TaV3Pt12 (Fmm2)

This crystal was derived from NbPt3 (Pmmn) by replacing Nb by V, then replacing 25% of the V by Ta in an ordered pattern.

We optimised the atoms and lattice with plane-wave r2SCAN in VASP, keeping the symmetry. For comparison we relaxed it with the machine-learned potential PET-OMAD-S.

Computing times, on virtual CPUs of a shared Intel Xeon server
Method | k-points | One run
r2SCAN (VASP) | 6×6×6 | not given
r2SCAN (GPAW) | 6×6×6 | 16 min on 8 CPUs
PET-OMAD-S | n/a | under 1 s on 1 CPU
One run is the wall time to compute the 16-atom cell from scratch, at fixed geometry with those k-points, plus any analysis of its bands, orbitals and charges, which differs between methods.

The density of states is a broadened average over interpolated bands, and can be 20% or more from the value at the Fermi level itself.

data_TaV3Pt12
_symmetry_space_group_name_H-M 'Fmm2'
_symmetry_Int_Tables_number 42
_cell_length_a 8.986
_cell_length_b 11.027
_cell_length_c 9.634
_cell_angle_alpha 90
_cell_angle_beta 90
_cell_angle_gamma 90
loop_
_atom_site_label
_atom_site_fract_x
_atom_site_fract_y
_atom_site_fract_z
Ta1 0 0 0.9188
V1 0 0 0.4198
V2 0.25 0.25 0.0796
Pt1 0 0.2498 0.4229
Pt2 0.2526 0 0.0791
Pt3 0 0.3738 0.1651
Pt4 0 0.1251 0.1675
Pt5 0.2487 0.1262 0.3333

At 0 K, PET-OMAD-S finds no imaginary vibration in a supercell of 64 atoms. Its r2SCAN energy of mixing from VPt3 and TaPt3 in the Pmmn structure is +5 meV/atom.

Property | Method and value
Formation energy (eV/atom) | r2SCAN gives −0.558, PET-OMAD-S gives −0.548
Volume per atom (Å³) | r2SCAN gives 14.92, PET-OMAD-S gives 14.62
Bulk modulus (GPa) | PET-OMAD-S gives 267
Density of states within 0.4 eV of E_F (states/eV per atom) | r2SCAN gives 0.77

It has no band gap in r2SCAN, and the states at the Fermi level are mainly Pt d and V d.